Relaxed structures: GaS2

In GaS2, one Ga atom in 12 was replaced by Al, Si or Cd. All runs used one cell of 36 atoms, in which the atoms and the lattice relaxed.

GaS2 (P-1), relaxed in r2SCAN+D3(BJ):
{"group": "P-1", "cell": {"a": 3.68, "b": 5.023, "c": 7.487, "alpha": 101.33, "beta": 96.92, "gamma": 96.04}, "sites": [["Ga", "2i", 0.2092, 0.4931, 0.3302], ["S", "2i", 0.1497, 0.6784, 0.0869], ["S", "2i", 0.3174, 0.7741, 0.6266]]}

GaS2 (P-1), relaxed in rVV10:
{"group": "P-1", "cell": {"a": 3.752, "b": 4.933, "c": 7.661, "alpha": 101.45, "beta": 97.32, "gamma": 95.93}, "sites": [["Ga", "2i", 0.2077, 0.4935, 0.3295], ["S", "2i", 0.1545, 0.6833, 0.0867], ["S", "2i", 0.3162, 0.7826, 0.6266]]}

GaS2 (P-1), relaxed in r2SCAN+D3(BJ)-ATM:
{"group": "P-1", "cell": {"a": 3.683, "b": 5.07, "c": 7.493, "alpha": 101.38, "beta": 96.92, "gamma": 96.11}, "sites": [["Ga", "2i", 0.2085, 0.4925, 0.3302], ["S", "2i", 0.1491, 0.6768, 0.0875], ["S", "2i", 0.3185, 0.7722, 0.6264]]}

Al substituting for Ga in GaS2 (P-1), 1 in 12, relaxed in r2SCAN+D3(BJ):
36
Lattice="-5.2712 3.2217 7.2331 1.469 -9.9667 0.0024 5.7523 3.666 7.2715" pbc="T T T"
S 0.713 -1.719 0.627
S 1.439 -6.726 0.68
Al 1.587 -8.052 2.419
Ga 0.859 -3.027 2.391
S -0.922 -4.5 2.696
S 2.756 -4.354 2.711
S -1.658 0.477 2.697
S 2.013 0.632 2.702
S 1.525 -7.077 4.52
S 0.796 -2.088 4.543
Ga -0.982 -3.564 4.848
Ga -1.722 1.418 4.848
Ga 2.692 -3.419 4.862
Ga 1.953 1.567 4.857
S -0.836 -4.87 6.612
S 2.834 -4.728 6.624
S -1.569 0.114 6.613
S 2.096 0.262 6.623
S -0.146 -3.327 7.872
S 3.524 -3.186 7.885
S -0.881 1.65 7.882
S 2.787 1.798 7.891
Ga -0.007 -4.631 9.637
Ga -0.733 0.343 9.647
Ga 3.667 -4.489 9.651
Ga 2.93 0.493 9.658
S 1.16 -0.989 9.967
S 0.417 4.002 9.952
S -0.072 -3.703 11.791
S 3.604 -3.555 11.803
S -0.795 1.273 11.802
S 2.869 1.423 11.813
Ga 1.1 -0.062 12.131
Ga 0.356 4.933 12.105
S 1.245 -1.369 13.897
S 0.504 3.628 13.869

Al substituting for Ga in GaS2 (P-1), 1 in 12, relaxed in rVV10:
36
Lattice="-5.3782 3.1063 7.3816 1.4615 -9.7911 0.0561 5.8526 3.5813 7.3879" pbc="T T T"
S 0.736 -1.666 0.645
S 1.456 -6.598 0.739
Al 1.578 -7.923 2.512
Ga 0.855 -2.982 2.451
S 2.043 0.58 2.747
S -0.954 -4.481 2.78
S 2.795 -4.327 2.784
S -1.677 0.413 2.751
S 1.506 -6.938 4.641
S 0.784 -2.035 4.649
Ga -1.022 -3.538 4.978
Ga 2.721 -3.385 4.981
Ga -1.758 1.355 4.952
Ga 1.985 1.516 4.951
S -0.902 -4.852 6.783
S 2.836 -4.702 6.786
S -1.629 0.042 6.758
S 2.102 0.203 6.758
S -0.898 1.599 8.04
S 2.838 1.76 8.037
S -0.167 -3.289 8.053
S 3.57 -3.139 8.056
Ga -0.775 0.283 9.847
Ga 2.955 0.446 9.847
Ga -0.057 -4.601 9.861
Ga 3.69 -4.449 9.864
S 0.419 3.838 10.135
S 1.161 -1.066 10.181
S -0.846 1.219 12.048
S 2.886 1.383 12.049
S -0.129 -3.667 12.062
S 3.617 -3.511 12.064
Ga 0.35 4.774 12.335
Ga 1.093 -0.132 12.395
S 0.472 3.462 14.142
S 1.21 -1.453 14.2

Al substituting for Ga in GaS2 (P-1), 1 in 12, relaxed in r2SCAN+D3(BJ)-ATM:
36
Lattice="-5.282 3.2579 7.2406 1.4812 -10.0553 -0.0013 5.7514 3.694 7.2757" pbc="T T T"
S 0.714 -1.743 0.631
S 1.444 -6.794 0.683
Al 1.594 -8.127 2.419
Ga 0.86 -3.056 2.392
S -0.923 -4.529 2.699
S 2.757 -4.385 2.712
S -1.665 0.492 2.702
S 2.008 0.645 2.705
S 1.538 -7.147 4.519
S 0.803 -2.114 4.544
Ga -0.979 -3.589 4.85
Ga 2.698 -3.446 4.863
Ga -1.725 1.438 4.852
Ga 1.954 1.583 4.86
S -0.832 -4.901 6.611
S 2.842 -4.761 6.622
S -1.57 0.128 6.613
S 2.098 0.273 6.622
S -0.147 -3.363 7.88
S 3.526 -3.225 7.892
S -0.888 1.659 7.892
S 2.782 1.804 7.9
Ga -0.007 -4.673 9.642
Ga 3.67 -4.533 9.655
Ga -0.74 0.346 9.654
Ga 2.927 0.493 9.664
S 1.154 -0.988 9.975
S 0.406 4.048 9.961
S -0.067 -3.74 11.796
S 3.612 -3.595 11.807
S -0.796 1.28 11.809
S 2.872 1.428 11.818
Ga 1.1 -0.056 12.138
Ga 0.349 4.983 12.114
S 1.245 -1.368 13.902
S 0.498 3.673 13.875

Si substituting for Ga in GaS2 (P-1), 1 in 12, relaxed in r2SCAN+D3(BJ):
36
Lattice="-5.3654 3.1694 7.2033 1.4505 -9.8824 0.0019 5.8602 3.664 7.2193" pbc="T T T"
S 0.708 -1.697 0.606
S 1.418 -6.796 0.832
Ga 0.868 -3.009 2.371
Si 1.542 -8.087 2.492
S 1.963 0.669 2.647
S -0.938 -4.47 2.67
S 2.805 -4.288 2.676
S -1.642 0.48 2.665
S 1.491 -7.025 4.39
S 0.802 -2.053 4.513
Ga -0.99 -3.515 4.804
Ga 2.731 -3.337 4.812
Ga -1.818 1.438 4.839
Ga 2.027 1.602 4.829
S -0.874 -4.842 6.56
S 2.88 -4.677 6.553
S -1.589 0.115 6.577
S 2.088 0.284 6.584
S -0.196 -3.288 7.818
S 3.562 -3.14 7.824
S -0.907 1.652 7.851
S 2.822 1.796 7.859
Ga -0.04 -4.612 9.567
Ga 3.651 -4.463 9.578
Ga -0.742 0.325 9.611
Ga 2.978 0.463 9.613
S 0.416 3.957 9.86
S 1.176 -0.976 9.956
S -0.109 -3.68 11.718
S 3.594 -3.514 11.721
S -0.816 1.277 11.756
S 2.933 1.439 11.756
Ga 0.356 4.887 12.01
Ga 1.122 0.003 12.098
S 1.244 -1.388 13.843
S 0.499 3.586 13.782

Si substituting for Ga in GaS2 (P-1), 1 in 12, relaxed in rVV10:
36
Lattice="-5.4596 3.0529 7.3382 1.4518 -9.7084 0.0673 5.9696 3.567 7.3427" pbc="T T T"
S 0.742 -1.642 0.625
S 1.432 -6.663 0.894
Ga 0.88 -2.962 2.433
Si 1.541 -7.954 2.593
S -0.96 -4.453 2.744
S 2.856 -4.272 2.747
S -1.64 0.402 2.72
S 1.98 0.615 2.69
S 1.475 -6.867 4.516
S 0.808 -2.016 4.633
Ga -1.02 -3.502 4.931
Ga 2.771 -3.334 4.941
Ga -1.85 1.387 4.949
Ga 2.056 1.57 4.927
S -0.935 -4.832 6.732
S 2.888 -4.679 6.728
S -1.633 0.048 6.727
S 2.098 0.233 6.719
S -0.188 -3.26 7.991
S 3.624 -3.12 8
S -0.91 1.604 8.017
S 2.893 1.756 8.004
Ga -0.061 -4.591 9.789
Ga 3.703 -4.45 9.801
Ga -0.756 0.258 9.812
Ga 3.028 0.409 9.796
S 0.431 3.774 10.045
S 1.204 -1.065 10.16
S -0.135 -3.641 11.992
S 3.63 -3.478 11.992
S -0.842 1.197 12.017
S 2.976 1.386 11.994
Ga 0.362 4.722 12.239
Ga 1.144 -0.09 12.364
S 0.484 3.413 14.055
S 1.238 -1.497 14.15

Si substituting for Ga in GaS2 (P-1), 1 in 12, relaxed in r2SCAN+D3(BJ)-ATM:
36
Lattice="-5.3786 3.208 7.2111 1.4659 -9.9732 -0.0022 5.8565 3.691 7.2213" pbc="T T T"
S 0.707 -1.721 0.608
S 1.423 -6.866 0.835
Ga 0.871 -3.037 2.37
Si 1.549 -8.162 2.492
S 1.955 0.683 2.648
S -0.937 -4.498 2.672
S 2.808 -4.32 2.675
S -1.651 0.496 2.67
S 1.504 -7.097 4.388
S 0.811 -2.08 4.512
Ga -0.984 -3.541 4.805
Ga 2.74 -3.366 4.811
Ga -1.824 1.458 4.844
Ga 2.025 1.618 4.83
S 2.887 -4.711 6.55
S -0.869 -4.872 6.558
S -1.593 0.129 6.578
S 2.088 0.294 6.582
S -0.201 -3.321 7.825
S 3.564 -3.18 7.83
S -0.915 1.661 7.861
S 2.815 1.801 7.866
Ga -0.041 -4.651 9.57
Ga 3.653 -4.509 9.58
Ga -0.748 0.328 9.619
Ga 2.975 0.462 9.617
S 0.398 4.005 9.867
S 1.169 -0.977 9.962
S -0.107 -3.718 11.722
S 3.601 -3.556 11.722
S -0.816 1.282 11.763
S 2.934 1.441 11.76
Ga 0.343 4.939 12.017
Ga 1.122 0.005 12.103
S 1.243 -1.389 13.847
S 0.489 3.632 13.785

Cd substituting for Ga in GaS2 (P-1), 1 in 12, spin-polarized, relaxed in r2SCAN+D3(BJ):
36
Lattice="-5.3077 3.2016 7.4152 1.3675 -9.9911 -0.0408 5.6916 3.7631 7.3326" pbc="T T T"
S 0.777 -6.61 0.321
S 0.704 -1.671 0.684
Cd 1.527 -7.837 2.285
Ga 0.81 -2.982 2.452
S -0.927 -4.516 2.74
S 2.717 -4.327 2.736
S -1.751 0.44 2.858
S 2.058 0.545 2.865
S 0.753 -2.134 4.654
S 1.419 -7.024 4.767
Ga -1 -3.65 4.923
Ga 2.697 -3.392 4.883
Ga -1.682 1.46 4.938
Ga 1.898 1.599 4.936
S -0.962 -4.957 6.715
S 2.895 -4.677 6.713
S -1.617 0.163 6.731
S 2.128 0.311 6.721
S 3.261 -3.146 8.049
S -0.945 1.691 8.014
S 2.737 1.879 7.989
S -0.544 -3.416 8.081
Ga -0.216 -4.748 9.842
Ga 3.477 -4.501 9.841
Ga -0.846 0.38 9.767
Ga 2.855 0.581 9.754
S 1.084 -0.944 9.977
S 0.354 4.027 10.202
S -0.265 -3.676 11.932
S 3.41 -3.449 11.934
S 2.78 1.422 11.943
S -0.855 1.284 11.951
Ga 1.027 -0.076 12.124
Ga 0.291 5.053 12.338
S 1.028 -1.347 13.94
S 0.444 3.769 14.125

Cd substituting for Ga in GaS2 (P-1), 1 in 12, spin-polarized, relaxed in rVV10:
36
Lattice="-5.4115 3.0934 7.5631 1.3713 -9.8324 0.0192 5.7856 3.6695 7.452" pbc="T T T"
S 0.817 -6.48 0.383
S 0.716 -1.618 0.704
Cd 1.525 -7.718 2.394
Ga 0.794 -2.935 2.518
S -0.97 -4.494 2.835
S 2.737 -4.307 2.819
S -1.77 0.367 2.918
S 2.103 0.489 2.895
S 0.734 -2.072 4.765
S 1.423 -6.916 4.925
Ga 2.715 -3.358 5.014
Ga -1.713 1.384 5.047
Ga 1.939 1.53 5.024
Ga -1.05 -3.612 5.062
S -1.021 -4.933 6.89
S 2.898 -4.661 6.88
S -1.683 0.076 6.881
S 2.146 0.226 6.85
S 2.781 1.82 8.133
S 3.321 -3.113 8.237
S -0.964 1.625 8.171
S -0.509 -3.381 8.264
Ga -0.901 0.314 9.975
Ga 2.865 0.527 9.952
Ga -0.236 -4.736 10.063
Ga 3.52 -4.492 10.06
S 1.07 -1.034 10.191
S 0.365 3.854 10.386
S -0.301 -3.664 12.203
S 3.444 -3.429 12.2
S -0.907 1.227 12.202
S 2.779 1.376 12.183
Ga 1.009 -0.167 12.383
Ga 0.292 4.892 12.568
S 1.026 -1.436 14.244
S 0.422 3.597 14.396

Cd substituting for Ga in GaS2 (P-1), 1 in 12, spin-polarized, relaxed in r2SCAN+D3(BJ)-ATM:
36
Lattice="-5.3214 3.2353 7.429 1.3731 -10.0785 -0.0471 5.6902 3.7972 7.3372" pbc="T T T"
S 0.78 -6.675 0.321
S 0.704 -1.698 0.687
Cd 1.519 -7.917 2.282
Ga 0.811 -3.015 2.451
S -0.928 -4.548 2.744
S 2.722 -4.357 2.737
S -1.767 0.453 2.868
S 2.051 0.56 2.873
S 0.759 -2.16 4.652
S 1.418 -7.09 4.764
Ga -0.996 -3.676 4.926
Ga 2.706 -3.416 4.882
Ga -1.69 1.481 4.944
Ga 1.894 1.622 4.941
S -0.957 -4.987 6.716
S 2.9 -4.708 6.709
S -1.621 0.179 6.736
S 2.127 0.328 6.723
S -0.956 1.702 8.028
S 2.731 1.889 8.001
S -0.561 -3.452 8.092
S 3.251 -3.182 8.057
Ga 3.466 -4.541 9.848
Ga -0.855 0.386 9.777
Ga 2.852 0.584 9.762
Ga -0.231 -4.786 9.853
S 1.078 -0.938 9.989
S 0.335 4.077 10.218
S -0.275 -3.708 11.942
S 3.404 -3.482 11.939
S 2.782 1.432 11.95
S -0.86 1.295 11.959
Ga 1.025 -0.063 12.134
Ga 0.278 5.108 12.353
S 1.024 -1.338 13.948
S 0.434 3.816 14.137
